Crystal record: Li2DyCo (P-43m)

The starting structure is that of Li2MgIr (P-43m), with Mg replaced by Dy, and Ir replaced by Co.

Method
VASP relaxed the atoms and the lattice in PBE, with PBE PAW potentials (Li_sv, Co, Dy_3), a 520 eV cutoff, Gaussian smearing of 0.1 eV and 4×4×4 k-points along the computed cell's own vectors. The spins are collinear and spin–orbit coupling is left out, so no moment has an orbital part. An atom's moment is the part within a sphere round it, so the atoms' moments needn't add up to the cell's.

Computing times, on virtual CPUs of a shared server
Method | k-points | Work | Runs | Total CPU time
PBE (VASP) | 4×4×4 | 1 cell of 16 atoms, relaxed | 4 | 64 min
A total includes any relaxation, mostly from another method's geometry, and further runs for band edges, spin states, other properties or references, whose cells and meshes can differ.

The 4f electrons of Dy are frozen in the core, as in Dy³⁺, so no computed moment includes theirs. By Hund's rules the free ion has 10 μB, from spin and orbit together, and a crystal's field can lower that. The PBE formation energy is against the pure elements, each relaxed by the same method, and has no fitted corrections. In a test on known compounds, such values lay typically 0.05 eV per atom from measured enthalpies, and over 0.18 in one case of ten.

Structure
The crystal is cubic (P-43m). Its 16-atom cell in fractional coordinates:
a, b, c = 6.525, 6.525, 6.525 Å; α, β, γ = 90°, 90°, 90°
Li 0.5 0.5 0.5
Li 0.5 0.5 0
Li 0.5 0 0.5
Li 0 0.5 0.5
Li 0.7115 0.7115 0.2885
Li 0.7115 0.2885 0.7115
Li 0.2885 0.7115 0.7115
Li 0.2885 0.2885 0.2885
Co 0.2469 0.2469 0.7531
Co 0.2469 0.7531 0.2469
Co 0.7531 0.2469 0.2469
Co 0.7531 0.7531 0.7531
Dy 0 0 0
Dy 0 0 0.5
Dy 0 0.5 0
Dy 0.5 0 0

Spin moments in μB, without the 4f electrons of Dy, in the same order of atoms:
PBE: 0.00 0.00 0.00 0.00 0.00 0.00 0.00 0.00 0.00 0.00 0.00 0.00 0.00 0.00 0.00 0.00

Results
Property | Method and value
Net spin moment of the 16-atom cell, without the 4f electrons of Dy | PBE gives 0.00 μB
Formation energy | PBE gives 0.100 eV/atom
Volume | PBE gives 17.36 Å³ per atom

In PBE the state given has no atom with a moment of 0.1 μB or more, and no gap or one of under 0.1 eV. Its spins started with sizes of 2.5 μB on Co. The crystal was first relaxed from a start with parallel spins, and two other patterns of signs were then tried at that geometry. Both ended with much the same moments as the first. An order that wasn't tried may lie lower. The relaxation kept the symmetry of the atoms and their starting spins. Any distortions of under 0.02 Å were then averaged out.

As the formation energy is positive, the crystal is unstable against its elements in this method.